Relaxed structures: Y4IrTe3

In Y4IrTe3, every Ir atom was replaced by Co, Rh, Sb or Pt. Each began in the structure of Y4IrTe3, and the atoms and the lattice relaxed within its symmetry.

Y4IrTe3 (Cmmm), relaxed in LDA (SIESTA):
{"group": "Cmmm", "cell": {"a": 8.651, "b": 12.006, "c": 4.124}, "sites": [["Ir", "2b", 0, 0.5, 0], ["Te", "2a", 0, 0, 0], ["Te", "4f", 0.25, 0.25, 0.5], ["Y", "4h", 0.2126, 0.5, 0.5], ["Y", "4i", 0, 0.2715, 0]]}

Y4CoTe3 (Cmmm), relaxed in PBEsol (VASP):
{"group": "Cmmm", "cell": {"a": 8.731, "b": 12.0, "c": 4.084}, "sites": [["Co", "2a", 0, 0, 0], ["Te", "2b", 0, 0.5, 0], ["Te", "4f", 0.25, 0.25, 0.5], ["Y", "4h", 0.2113, 0, 0.5], ["Y", "4i", 0, 0.2222, 0]]}

Y4RhTe3 (Cmmm), relaxed in PBEsol (VASP):
{"group": "Cmmm", "cell": {"a": 8.729, "b": 12.076, "c": 4.142}, "sites": [["Rh", "2b", 0, 0.5, 0], ["Te", "2a", 0, 0, 0], ["Te", "4f", 0.25, 0.25, 0.5], ["Y", "4h", 0.2135, 0.5, 0.5], ["Y", "4i", 0, 0.2703, 0]]}

Y4SbTe3 (Cmmm), relaxed in PBEsol (VASP):
{"group": "Cmmm", "cell": {"a": 8.618, "b": 12.186, "c": 4.31}, "sites": [["Sb", "2a", 0, 0, 0], ["Te", "2b", 0, 0.5, 0], ["Te", "4f", 0.25, 0.25, 0.5], ["Y", "4h", 0.2423, 0, 0.5], ["Y", "4i", 0, 0.2457, 0]]}

Y4PtTe3 (Cmmm), relaxed in PBEsol (VASP):
{"group": "Cmmm", "cell": {"a": 8.723, "b": 12.109, "c": 4.149}, "sites": [["Pt", "2b", 0, 0.5, 0], ["Te", "2a", 0, 0, 0], ["Te", "4f", 0.25, 0.25, 0.5], ["Y", "4h", 0.2162, 0.5, 0.5], ["Y", "4i", 0, 0.2633, 0]]}

Y4PtTe3 (Cmmm), relaxed in LDA (SIESTA):
{"group": "Cmmm", "cell": {"a": 8.645, "b": 12.008, "c": 4.124}, "sites": [["Pt", "2a", 0, 0, 0], ["Te", "2b", 0, 0.5, 0], ["Te", "4f", 0.25, 0.25, 0.5], ["Y", "4h", 0.2168, 0, 0.5], ["Y", "4i", 0, 0.2361, 0]]}
